Relaxed structures: Ga4TeSe3

In Ga4TeSe3, one Se atom in 18 (site 6 of 6) was replaced by S, Br or Sb. All runs used one cell of 48 atoms, in which the atoms and the lattice relaxed.

S substituting for Se (site 6 of 6) in Ga4TeSe3 (P3m1), 1 in 18, relaxed in PBE+D3(BJ) (GPAW):
{"group": "P31m", "cell": {"a": 6.671, "c": 32.178}, "sites": [["Ga", "1a", 0, 0, 0.2199], ["Ga", "1a", 0, 0, 0.2958], ["Ga", "2b", "1/3", "2/3", 0.22], ["Ga", "2b", "1/3", "2/3", 0.2959], ["Ga", "3c", 0, 0.326, 0.4633], ["Ga", "3c", 0, 0.3312, 0.5397], ["Ga", "3c", 0, 0.3333, 0.0398], ["Ga", "3c", 0, 0.3333, 0.9639], ["Ga", "3c", 0, 0.6667, 0.7837], ["Ga", "3c", 0, 0.6667, 0.7074], ["S", "1a", 0, 0, 0.4319], ["Se", "1a", 0, 0, 0.5763], ["Se", "2b", "1/3", "2/3", 0.4283], ["Se", "2b", "1/3", "2/3", 0.5751], ["Se", "3c", 0, 0.3329, 0.3317], ["Se", "3c", 0, 0.3334, 0.8196], ["Se", "3c", 0, 0.3335, 0.6718], ["Se", "3c", 0, 0.6667, 0.0757], ["Te", "3c", 0, 0.3335, 0.1769], ["Te", "3c", 0, 0.6667, 0.9208]]}

Br substituting for Se (site 6 of 6) in Ga4TeSe3 (P3m1), 1 in 18, spin-polarized, relaxed in PBE+D3(BJ) (GPAW):
{"group": "P31m", "cell": {"a": 6.71, "c": 32.073}, "sites": [["Br", "1a", 0, 0, 0.433], ["Ga", "1a", 0, 0, 0.2186], ["Ga", "1a", 0, 0, 0.2949], ["Ga", "2b", "1/3", "2/3", 0.2188], ["Ga", "2b", "1/3", "2/3", 0.2951], ["Ga", "3c", 0, 0.3333, 0.0396], ["Ga", "3c", 0, 0.3333, 0.9633], ["Ga", "3c", 0, 0.3389, 0.5424], ["Ga", "3c", 0, 0.3697, 0.4657], ["Ga", "3c", 0, 0.6665, 0.7073], ["Ga", "3c", 0, 0.6665, 0.784], ["Se", "1a", 0, 0, 0.5748], ["Se", "2b", "1/3", "2/3", 0.4251], ["Se", "2b", "1/3", "2/3", 0.5783], ["Se", "3c", 0, 0.3327, 0.331], ["Se", "3c", 0, 0.333, 0.6717], ["Se", "3c", 0, 0.3332, 0.8196], ["Se", "3c", 0, 0.6667, 0.0754], ["Te", "3c", 0, 0.3337, 0.176], ["Te", "3c", 0, 0.6667, 0.9204]]}

Sb substituting for Se (site 6 of 6) in Ga4TeSe3 (P3m1), 1 in 18, spin-polarized, relaxed in PBE+D3(BJ) (GPAW):
{"group": "P31m", "cell": {"a": 6.731, "c": 31.85}, "sites": [["Ga", "1a", 0, 0, 0.2196], ["Ga", "1a", 0, 0, 0.2963], ["Ga", "2b", "1/3", "2/3", 0.2199], ["Ga", "2b", "1/3", "2/3", 0.2969], ["Ga", "3c", 0, 0.3334, 0.7832], ["Ga", "3c", 0, 0.3334, 0.7061], ["Ga", "3c", 0, 0.6634, 0.4636], ["Ga", "3c", 0, 0.6642, 0.5411], ["Ga", "3c", 0, 0.6666, 0.0402], ["Ga", "3c", 0, 0.6666, 0.9634], ["Sb", "1a", 0, 0, 0.4235], ["Se", "1a", 0, 0, 0.5762], ["Se", "2b", "1/3", "2/3", 0.4306], ["Se", "2b", "1/3", "2/3", 0.5775], ["Se", "3c", 0, 0.3333, 0.076], ["Se", "3c", 0, 0.6667, 0.6708], ["Se", "3c", 0, 0.6667, 0.8191], ["Se", "3c", 0, 0.6677, 0.3322], ["Te", "3c", 0, 0.3333, 0.9205], ["Te", "3c", 0, 0.6662, 0.177]]}
